Monoclinic CuIn2Al3O8 from first principles

The starting structure is that of InGaZnO4 (R3m), with Zn replaced by equal parts of Cu and Al and Ga replaced by Al in one ordered arrangement.

Method
VASP relaxed the cell in LDA, with PBE PAW potentials (O, Al, Cu, In_d), a 520 eV cutoff, Gaussian smearing of 0.1 eV. That geometry also served for local-orbital PBE+U (GPAW; U = 5.0 eV on Cu 3d). A copy was also relaxed with the machine-learned potential MACE-MPA-0.

Computing times, on virtual CPUs of a shared server
Method | k-points | One run
LDA (VASP) | 9×5×9 | 3 min on 6 CPUs
MACE-MPA-0 | n/a | under 1 s on 1 CPU
One run is the wall time to compute the 14-atom cell from scratch, at fixed geometry with those k-points, plus any analysis of its bands, orbitals and charges, which differs between methods.

The density of states is a broadened average over interpolated bands, and can be 20% or more from the value at the Fermi level itself. The orbitals' densities at the program's own Fermi level add up to more than the LDA density of states. Two such values in three are over 10% too low, and some by half. The k-mesh alone can make changes of about 3% in the density of states, so its trend here is hardly resolved. A review of the runs doubts the density of states, as the average over energy may be centred away from the program's own Fermi level.

Properties
Property | Method and value
Formation energy (eV/atom) | LDA gives −2.504, MACE-MPA-0 gives −2.275
Volume per atom (Å³) | LDA gives 10.75, MACE-MPA-0 gives 11.37
Bulk modulus (GPa) | MACE-MPA-0 gives 158
Density of states within 0.4 eV of E_F (states/eV per atom) | LDA gives 0.10, PBE+U gives 0.05

It has no band gap in LDA.

Stability
At 0 K, MACE-MPA-0 finds no imaginary vibration in a supercell of 28 atoms.

Structure
The crystal is monoclinic (Cm). Its primitive cell in fractional coordinates:
a, b, c = 3.218, 5.611, 8.533 Å; α, β, γ = 95.73°, 100.87°, 90°
O 0.4468 0.1493 0.8937
O 0.0703 0.37 0.1406
O 0.1807 0.0656 0.3614
O 0.297 0.4661 0.594
O 0.9314 0.6495 0.8627
O 0.5708 0.8454 0.1416
O 0.687 0.5511 0.374
O 0.7905 0.9028 0.5811
Al 0.1805 0.3916 0.361
Al 0.8218 0.611 0.6437
Al 0.6823 0.8942 0.3645
Cu 0.3326 0.0955 0.6652
In 0.0073 0.0053 0.0146
In 0.5009 0.5027 0.0018